Relaxed structures: LaZnSi

Films of LaZnSi with (11-20) faces were cut to different thicknesses. Each has the bulk's composition, and bare surfaces. Indices refer to the conventional cell of the ordered crystal (P63/mmc). The in-plane lattice was held at the bulk's, and all atoms relaxed.

LaZnSi (P63/mmc), relaxed in r2SCAN+rVV10:
{"group": "P6_3/mmc", "cell": {"a": 4.189, "c": 8.802}, "sites": [["La", "2a", 0, 0, 0], ["Si", "2d", "1/3", "2/3", 0.75], ["Zn", "2c", "1/3", "2/3", 0.25]]}

The (11-20) surface of LaZnSi (P63/mmc), 4.2 Å film, relaxed in r2SCAN:
12
Lattice="8.8461 0 0 0 7.2764 0 0 0 15.0871" pbc="T T F"
Zn 6.635 0.988 6.394
Zn 2.212 6.288 6.394
La 0 3.638 6.608
La 4.423 3.638 6.608
Si 2.212 1.358 6.715
Si 6.635 5.918 6.715
Si 6.635 2.28 8.372
Si 2.212 4.997 8.372
La 0 0 8.479
La 4.423 0 8.479
Zn 2.212 2.65 8.693
Zn 6.635 4.627 8.693

The (11-20) surface of LaZnSi (P63/mmc), 4.2 Å film, relaxed in PBEsol:
12
Lattice="8.6382 0 0 0 7.2295 0 0 0 15.0871" pbc="T T F"
Zn 6.479 1.002 6.387
Zn 2.16 6.228 6.387
La 0 3.615 6.632
La 4.319 3.615 6.632
Si 2.16 1.35 6.698
Si 6.479 5.88 6.698
Si 6.479 2.265 8.389
Si 2.16 4.964 8.389
La 0 0 8.455
La 4.319 0 8.455
Zn 2.16 2.613 8.7
Zn 6.479 4.617 8.7

The (11-20) surface of LaZnSi (P63/mmc), 4.2 Å film, relaxed in r2SCAN+rVV10:
12
Lattice="8.8035 0 0 0 7.2555 0 0 0 15.0871" pbc="T T F"
Zn 6.603 0.994 6.398
Zn 2.201 6.261 6.398
La 0 3.628 6.602
La 4.402 3.628 6.602
Si 2.201 1.35 6.709
Si 6.603 5.906 6.709
Si 6.603 2.278 8.378
Si 2.201 4.978 8.378
La 0 0 8.486
La 4.402 0 8.486
Zn 2.201 2.633 8.689
Zn 6.603 4.622 8.689

The (11-20) surface of LaZnSi (P63/mmc), 6.3 Å film, relaxed in r2SCAN:
18
Lattice="8.8461 0 0 0 7.2764 0 0 0 17.1742" pbc="T T F"
Si 2.212 1.387 6.447
Si 6.635 5.89 6.447
Zn 6.635 1.009 6.518
La 0 3.638 6.515
La 4.423 3.638 6.515
Zn 2.212 6.268 6.518
La 0 0 8.587
La 4.423 0 8.587
Zn 2.212 2.419 8.587
Si 6.635 2.408 8.587
Si 2.212 4.868 8.587
Zn 6.635 4.857 8.587
Zn 6.635 1.009 10.656
Si 2.212 1.387 10.727
La 0 3.638 10.659
La 4.423 3.638 10.659
Si 6.635 5.89 10.727
Zn 2.212 6.268 10.656

The (11-20) surface of LaZnSi (P63/mmc), 6.3 Å film, relaxed in PBEsol:
18
Lattice="8.6382 0 0 0 7.2295 0 0 0 17.1742" pbc="T T F"
Si 2.16 1.374 6.449
Si 6.479 5.855 6.449
Zn 6.479 1.018 6.531
La 0 3.615 6.549
La 4.319 3.615 6.549
Zn 2.16 6.212 6.531
La 0 0 8.587
La 4.319 0 8.587
Zn 2.16 2.387 8.587
Si 6.479 2.421 8.587
Si 2.16 4.808 8.587
Zn 6.479 4.843 8.587
Zn 6.479 1.018 10.643
La 0 3.615 10.625
La 4.319 3.615 10.625
Zn 2.16 6.212 10.643
Si 2.16 1.374 10.725
Si 6.479 5.855 10.725

The (11-20) surface of LaZnSi (P63/mmc), 6.3 Å film, relaxed in r2SCAN+rVV10:
18
Lattice="8.8035 0 0 0 7.2555 0 0 0 17.1742" pbc="T T F"
Zn 6.603 1.015 6.522
Si 2.201 1.376 6.45
La 0 3.628 6.517
La 4.402 3.628 6.517
Si 6.603 5.88 6.45
Zn 2.201 6.241 6.522
La 0 0 8.587
La 4.402 0 8.587
Zn 2.201 2.408 8.587
Si 6.603 2.408 8.587
Si 2.201 4.847 8.587
Zn 6.603 4.847 8.587
Zn 6.603 1.015 10.652
Si 2.201 1.376 10.724
La 0 3.628 10.658
La 4.402 3.628 10.658
Si 6.603 5.88 10.724
Zn 2.201 6.241 10.652

The (11-20) surface of LaZnSi (P63/mmc), 8.3 Å film, relaxed in r2SCAN:
24
Lattice="8.8461 0 0 0 7.2764 0 0 0 19.2614" pbc="T T F"
Zn 6.635 0.99 6.506
Si 2.212 1.391 6.539
La 0 3.638 6.546
La 4.423 3.638 6.546
Si 6.635 5.885 6.539
Zn 2.212 6.286 6.506
Si 6.635 2.447 8.515
Si 2.212 4.83 8.515
La 0 0 8.561
La 4.423 0 8.561
Zn 2.212 2.435 8.67
Zn 6.635 4.841 8.67
Zn 6.635 1.203 10.591
Zn 2.212 6.073 10.591
Si 2.212 1.192 10.746
La 0 3.638 10.7
La 4.423 3.638 10.7
Si 6.635 6.085 10.746
La 0 0 12.715
La 4.423 0 12.715
Si 6.635 2.247 12.723
Si 2.212 5.029 12.723
Zn 2.212 2.648 12.756
Zn 6.635 4.628 12.756

The (11-20) surface of LaZnSi (P63/mmc), 8.3 Å film, relaxed in PBEsol:
24
Lattice="8.6382 0 0 0 7.2295 0 0 0 19.2614" pbc="T T F"
Zn 6.479 0.987 6.526
Si 2.16 1.392 6.542
Si 6.479 5.838 6.542
Zn 2.16 6.243 6.526
La 0 3.615 6.58
La 4.319 3.615 6.58
Si 6.479 2.44 8.525
Si 2.16 4.79 8.525
La 0 0 8.57
La 4.319 0 8.57
Zn 2.16 2.409 8.678
Zn 6.479 4.82 8.678
Zn 6.479 1.205 10.583
Zn 2.16 6.024 10.583
Si 2.16 1.175 10.736
La 0 3.615 10.691
La 4.319 3.615 10.691
Si 6.479 6.054 10.736
La 0 0 12.682
La 4.319 0 12.682
Si 6.479 2.223 12.719
Zn 2.16 2.628 12.736
Zn 6.479 4.602 12.736
Si 2.16 5.006 12.719

The (11-20) surface of LaZnSi (P63/mmc), 8.3 Å film, relaxed in r2SCAN+rVV10:
24
Lattice="8.8035 0 0 0 7.2555 0 0 0 19.2614" pbc="T T F"
Zn 6.603 0.997 6.509
Si 2.201 1.381 6.541
La 0 3.628 6.543
La 4.402 3.628 6.543
Si 6.603 5.874 6.541
Zn 2.201 6.259 6.509
Si 6.603 2.441 8.521
Si 2.201 4.815 8.521
La 0 0 8.567
La 4.402 0 8.567
Zn 2.201 2.427 8.668
Zn 6.603 4.829 8.668
Zn 6.603 1.201 10.593
Zn 2.201 6.054 10.593
Si 2.201 1.187 10.74
La 0 3.628 10.695
La 4.402 3.628 10.695
Si 6.603 6.068 10.74
La 0 0 12.719
La 4.402 0 12.719
Si 6.603 2.247 12.72
Si 2.201 5.009 12.72
Zn 2.201 2.631 12.752
Zn 6.603 4.625 12.752
